Relaxed structures: CaBAs

Films of CaBAs with (010) faces were cut to different thicknesses. Each has the bulk's composition, and bare surfaces. Indices refer to the conventional cell of the ordered crystal (C2/m). The in-plane lattice was held at the bulk's, and all atoms relaxed.

The (010) surface of CaBAs (C2/m), 3.6 Å film, relaxed in r2SCAN (VASP):
12
Lattice="9.0545 0.0083 0 -2.7645 7.8977 0 0 0 14.7829" pbc="T T F"
As -0.691 1.975 6.216
As -2.073 5.923 6.216
Ca 1.831 0.618 7.39
B 4.468 0.794 7.392
B 3.204 3.163 7.391
Ca 5.842 3.339 7.393
Ca 0.448 4.567 7.393
B 3.086 4.743 7.391
B 1.822 7.112 7.392
Ca 4.459 7.288 7.39
As -0.691 1.974 8.567
As -2.074 5.924 8.567

The (010) surface of CaBAs (C2/m), 3.6 Å film, relaxed in PBEsol (VASP):
12
Lattice="8.781 -0.0015 0 -2.6895 7.8661 0 0 0 14.7829" pbc="T T F"
As -0.672 1.965 6.209
As -2.018 5.902 6.209
Ca 1.778 0.599 7.396
B 4.357 0.794 7.391
B 3.08 3.138 7.392
Ca 5.658 3.333 7.387
Ca 0.433 4.532 7.387
B 3.012 4.727 7.392
B 1.735 7.071 7.391
Ca 4.313 7.266 7.396
As -0.673 1.969 8.574
As -2.016 5.898 8.574

The (010) surface of CaBAs (C2/m), 5.3 Å film, relaxed in r2SCAN (VASP):
18
Lattice="9.0545 0.0083 0 -2.7645 7.8977 0 0 0 16.5657" pbc="T T F"
As 8.512 1.217 6.245
As -2.222 6.689 6.245
Ca 5.611 2.659 6.651
Ca 0.679 5.247 6.651
B 2.834 3.19 7.47
B 3.456 4.716 7.47
Ca 1.948 0.731 8.283
B 4.798 0.728 8.283
As -0.689 2.534 8.283
As 6.979 5.372 8.283
B 1.492 7.178 8.283
Ca 4.342 7.175 8.283
B 2.834 3.19 9.096
B 3.456 4.716 9.096
Ca 5.611 2.659 9.915
Ca 0.679 5.247 9.915
As 8.512 1.217 10.321
As -2.222 6.689 10.321

The (010) surface of CaBAs (C2/m), 5.3 Å film, relaxed in PBEsol (VASP):
18
Lattice="8.781 -0.0015 0 -2.6895 7.8661 0 0 0 16.5657" pbc="T T F"
As 8.278 1.203 6.245
As -2.186 6.661 6.245
Ca 5.396 2.673 6.663
Ca 0.695 5.192 6.663
B 2.719 3.172 7.468
B 3.373 4.692 7.468
Ca 1.89 0.73 8.283
B 4.64 0.737 8.283
As -0.671 2.548 8.283
As 6.763 5.316 8.283
B 1.451 7.127 8.283
Ca 4.202 7.135 8.283
B 2.719 3.172 9.098
B 3.373 4.692 9.098
Ca 5.396 2.673 9.903
Ca 0.695 5.192 9.903
As 8.278 1.203 10.321
As -2.186 6.661 10.321

The (010) surface of CaBAs (C2/m), 7.1 Å film, relaxed in r2SCAN (VASP):
24
Lattice="9.0545 0.0083 0 -2.7645 7.8977 0 0 0 18.3486" pbc="T T F"
As 8.064 0.808 5.992
As -1.774 7.098 5.992
Ca 5.505 2.23 7.101
Ca 0.785 5.676 7.101
As -0.783 2.813 7.516
As 7.073 5.093 7.516
Ca 1.488 1.125 8.175
Ca 4.802 6.78 8.175
B 3.609 2.701 9.135
B 2.681 5.205 9.135
B 5.335 0.291 9.175
B 4.063 1.256 9.214
B 2.337 3.666 9.173
B 3.953 4.24 9.173
B 2.227 6.65 9.214
B 0.955 7.615 9.175
Ca 6.185 2.832 10.173
Ca 0.105 5.074 10.173
As 8.455 1.144 10.832
As -2.165 6.762 10.832
Ca 2.167 1.727 11.248
Ca 4.123 6.179 11.248
As -0.392 3.149 12.357
As 6.682 4.757 12.357

The (010) surface of CaBAs (C2/m), 7.1 Å film, relaxed in PBEsol (VASP):
24
Lattice="8.781 -0.0015 0 -2.6895 7.8661 0 0 0 18.3486" pbc="T T F"
As 7.808 0.807 6.012
As -1.717 7.058 6.012
Ca 5.296 2.141 7.117
Ca 0.795 5.724 7.117
As -0.747 2.821 7.555
As 6.838 5.044 7.555
Ca 1.44 1.095 8.207
Ca 4.652 6.77 8.207
B 3.493 2.682 9.073
B 2.228 3.65 9.085
B 3.864 4.214 9.085
B 2.598 5.183 9.073
B 5.209 0.281 9.264
B 3.943 1.25 9.276
B 2.148 6.615 9.276
B 0.883 7.583 9.264
Ca 5.996 2.837 10.141
Ca 0.095 5.028 10.141
As 8.183 1.111 10.794
As -2.092 6.754 10.794
Ca 2.14 1.791 11.232
Ca 3.951 6.074 11.232
As -0.372 3.125 12.337
As 6.464 4.74 12.337
